Monoclinic HfPtSe4 from first principles

HfPtSe4 was built from SnPtSe4 (P21/m; itself made from SnSe2 by substitution) by replacing Sn by Hf.

Method
Structure relaxed by rev-vdW-DF2 in the program VASP. Also run on that structure: the hybrid HSE06 (VASP) and r2SCAN (VASP).

Computing times, on virtual CPUs of a shared server
Method | k-points | One run
rev-vdW-DF2 (VASP) | 4×9×4 | 2.8 min on 8 CPUs
r2SCAN (VASP) | 4×9×4 | 6.6 min on 8 CPUs
HSE06 (VASP) | 2×5×2 | 12 min on 12 CPUs
One run is the wall time to compute the 12-atom cell from scratch, at fixed geometry with those k-points, plus any analysis of its bands, orbitals and charges, which differs between methods.

The cell's proportions changed by 30% as it relaxed. The HSE06 k-mesh misses a band edge, which was reached by a step of 0.18 eV along the rev-vdW-DF2 bands. Spin-orbit coupling is left out of the properties listed below, though the crystal holds Pt.

Properties
Property | Method and value
Band gap (eV) | rev-vdW-DF2 gives 0.48, HSE06 gives 1.14, r2SCAN gives 0.73
Formation energy (eV/atom) | rev-vdW-DF2 gives −0.830
Volume per atom (Å³) | rev-vdW-DF2 gives 23.66
Harmonic-mean hole mass (m_e) | rev-vdW-DF2 gives 0.61

In rev-vdW-DF2 the gap is nearly direct; the valence edge is mainly Se p; the conduction edge is mainly Pt d and Se p.

Structure
The crystal is monoclinic (P21/m). Its primitive cell in POSCAR format:
HfPtSe4
1.0
9.9497 0 0.2438
0 3.7345 0
0.0121 0 7.6417
Se Hf Pt
8 2 2
Direct
0.1386 0.25 0.6167
0.3744 0.75 0.9095
0.883 0.75 0.8792
0.117 0.25 0.1208
0.6256 0.25 0.0905
0.8614 0.75 0.3833
0.402 0.75 0.3576
0.598 0.25 0.6424
0.1354 0.75 0.367
0.8646 0.25 0.633
0.625 0.75 0.8671
0.375 0.25 0.1329

Hf has 6 Se at 2.65 to 2.73 Å; Pt has 6 Se at 2.51 to 2.57 Å.